Relaxed structures: SrSnNbTiO6

Biaxial strain was applied to SrSnNbTiO6 in the (001) plane. Positive strain is tensile. The atoms and the rest of the lattice relaxed, so that the only stress is the imposed one.

SrSnNbTiO6 (F-43m), -1.5% biaxial strain in the (001) plane, relaxed in PBE (VASP):
{"group": "I-4m2", "cell": {"a": 5.58, "c": 8.094}, "sites": [["Nb", "2a", 0, 0, 0], ["O", "4e", 0, 0, 0.2508], ["O", "8g", 0.2482, 0.2482, 0.5], ["Sn", "2c", 0, 0.5, 0.25], ["Sr", "2d", 0, 0.5, 0.75], ["Ti", "2b", 0, 0, 0.5]]}

SrSnNbTiO6 (F-43m), -0.75% biaxial strain in the (001) plane, relaxed in PBE (VASP):
{"group": "I-4m2", "cell": {"a": 5.622, "c": 8.052}, "sites": [["Nb", "2a", 0, 0, 0], ["O", "4e", 0, 0, 0.251], ["O", "8g", 0.2485, 0.2485, 0.5], ["Sn", "2c", 0, 0.5, 0.25], ["Sr", "2d", 0, 0.5, 0.75], ["Ti", "2b", 0, 0, 0.5]]}

SrSnNbTiO6 (F-43m), +0.75% biaxial strain in the (001) plane, relaxed in PBE (VASP):
{"group": "I-4m2", "cell": {"a": 5.707, "c": 7.972}, "sites": [["Nb", "2a", 0, 0, 0], ["O", "4e", 0, 0, 0.2514], ["O", "8g", 0.2491, 0.2491, 0.5], ["Sn", "2d", 0, 0.5, 0.75], ["Sr", "2c", 0, 0.5, 0.25], ["Ti", "2b", 0, 0, 0.5]]}

SrSnNbTiO6 (F-43m), +1.5% biaxial strain in the (001) plane, relaxed in PBE (VASP):
{"group": "I-4m2", "cell": {"a": 5.75, "c": 7.936}, "sites": [["Nb", "2a", 0, 0, 0], ["O", "4e", 0, 0, 0.2516], ["O", "8g", 0.2495, 0.2495, 0.5], ["Sn", "2d", 0, 0.5, 0.75], ["Sr", "2c", 0, 0.5, 0.25], ["Ti", "2b", 0, 0, 0.5]]}

SrSnNbTiO6 (F-43m), +1.5% biaxial strain in the (001) plane, other dimensions held, relaxed in PBE (VASP):
{"group": "I-4m2", "cell": {"a": 5.75, "c": 8.011}, "sites": [["Nb", "2a", 0, 0, 0], ["O", "4e", 0, 0, 0.2513], ["O", "8g", 0.2495, 0.2495, 0.5], ["Sn", "2d", 0, 0.5, 0.75], ["Sr", "2c", 0, 0.5, 0.25], ["Ti", "2b", 0, 0, 0.5]]}
